Relaxed structures: RuIr3O8

In RuIr3O8, every Ir atom was replaced by V or Ta. Each began in the structure of RuIr3O8, and the atoms and the lattice relaxed within its symmetry.

RuTa3O8 (Cmmm), unstable to distortion according to a learned potential, relaxed in SCAN (VASP):
{"group": "Cmmm", "cell": {"a": 6.801, "b": 6.834, "c": 5.928}, "sites": [["O", "4i", 0, 0.3003, 0], ["O", "4j", 0, 0.2946, 0.5], ["O", "8o", 0.2082, 0, 0.2642], ["Ru", "2a", 0, 0, 0], ["Ta", "2d", 0, 0, 0.5], ["Ta", "4l", 0, 0.5, 0.2411]]}

RuTa3O8 (Cmmm), held on the lattice of RuIr3O8, relaxed in PBE (VASP):
{"group": "Cmmm", "cell": {"a": 6.413, "b": 6.414, "c": 6.348}, "sites": [["O", "4g", 0.1986, 0.5, 0], ["O", "4h", 0.1933, 0.5, 0.5], ["O", "8n", 0, 0.1973, 0.2611], ["Ru", "2a", 0, 0, 0], ["Ta", "2d", 0, 0, 0.5], ["Ta", "4l", 0, 0.5, 0.2342]]}
